ZrPt3Se5Te3 (P3m1)

The starting structure is that of PtSe2 (P-3m1), with 1/4 of the Pt replaced by Zr and 3/8 of the Se replaced by Te in one ordered arrangement.

Method
Structure relaxed by PBE+D3(BJ) in the program VASP.

Computing times, on virtual CPUs of a shared server
Method | k-points | One run
PBE+D3(BJ) (VASP) | 10×10×2 | 3.1 min on 4 CPUs
One run is the wall time to compute the 12-atom cell from scratch, at fixed geometry with those k-points, plus any analysis of its bands, orbitals and charges, which differs between methods.

The density of states is a broadened average over interpolated bands, and can be 20% or more from the value at the Fermi level itself. The k-mesh alone can make changes of about 3% in the density of states, so its trend here is hardly resolved.

Properties
Property | PBE+D3(BJ)
Formation energy (eV/atom) | −0.597
Volume per atom (Å³) | 22.76
Density of states within 0.4 eV of E_F (states/eV per atom) | 0.34

It has no band gap in PBE+D3(BJ).

Structure
The crystal is trigonal (P3m1). Its primitive cell in POSCAR format:
ZrPt3Se5Te3
1.0
-1.9319 3.3462 0
-1.9319 -3.3462 0
0 0 21.1203
Se Zr Te Pt
5 1 3 3
Direct
0.6667 0.3333 0.2029
0.3333 0.6667 0.0812
0.3333 0.6667 0.3197
0.3333 0.6667 0.5581
0.6667 0.3333 0.9337
0 0 0.0077
0.6667 0.3333 0.4306
0.6667 0.3333 0.667
0.3333 0.6667 0.8043
0 0 0.2619
0 0 0.4977
0 0 0.735